Relaxed structures: CoCu3Al4

In CoCu3Al4, every Al atom was replaced by In, Sn or Pt. Each began in the structure of CoCu3Al4, and the atoms and the lattice relaxed within its symmetry.

CoCu3Al4 (P4/mmm), spin-polarized, relaxed in PBEsol (VASP):
{"group": "P4/mmm", "cell": {"a": 2.867, "c": 12.162}, "sites": [["Al", "2h", 0.5, 0.5, 0.1123], ["Al", "2h", 0.5, 0.5, 0.3692], ["Co", "1a", 0, 0, 0], ["Cu", "1b", 0, 0, 0.5], ["Cu", "2g", 0, 0, 0.2415]]}

CoCu3In4 (P4/mmm), spin-polarized, unstable to distortion according to a learned potential, relaxed in PBEsol (VASP):
{"group": "P4/mmm", "cell": {"a": 3.241, "c": 12.201}, "sites": [["Co", "1a", 0, 0, 0], ["Cu", "1b", 0, 0, 0.5], ["Cu", "2g", 0, 0, 0.2446], ["In", "2h", 0.5, 0.5, 0.1189], ["In", "2h", 0.5, 0.5, 0.3724]]}

CoCu3Sn4 (P4/mmm), unstable to distortion according to a learned potential, relaxed in PBEsol (VASP):
{"group": "P4/mmm", "cell": {"a": 3.175, "c": 13.68}, "sites": [["Co", "1a", 0, 0, 0], ["Cu", "1b", 0, 0, 0.5], ["Cu", "2g", 0, 0, 0.2333], ["Sn", "2h", 0.5, 0.5, 0.1113], ["Sn", "2h", 0.5, 0.5, 0.3671]]}

CoCu3Pt4 (P4/mmm), spin-polarized, relaxed in PBEsol (VASP):
{"group": "P4/mmm", "cell": {"a": 2.717, "c": 14.288}, "sites": [["Co", "1a", 0, 0, 0], ["Cu", "1b", 0, 0, 0.5], ["Cu", "2g", 0, 0, 0.2497], ["Pt", "2h", 0.5, 0.5, 0.122], ["Pt", "2h", 0.5, 0.5, 0.3747]]}

CoCu3Pt4 (P4/mmm), held on the lattice of CoCu3Al4, spin-polarized, relaxed in r2SCAN (VASP):
{"group": "P4/mmm", "cell": {"a": 2.897, "c": 11.935}, "sites": [["Co", "1a", 0, 0, 0], ["Cu", "1b", 0, 0, 0.5], ["Cu", "2g", 0, 0, 0.2523], ["Pt", "2h", 0.5, 0.5, 0.1264], ["Pt", "2h", 0.5, 0.5, 0.3756]]}

CoCu3Pt4 (P4/mmm), held on the lattice of CoCu3Al4, spin-polarized, relaxed in PBEsol (VASP):
{"group": "P4/mmm", "cell": {"a": 2.867, "c": 12.161}, "sites": [["Co", "1a", 0, 0, 0], ["Cu", "1b", 0, 0, 0.5], ["Cu", "2g", 0, 0, 0.2513], ["Pt", "2h", 0.5, 0.5, 0.1251], ["Pt", "2h", 0.5, 0.5, 0.3753]]}
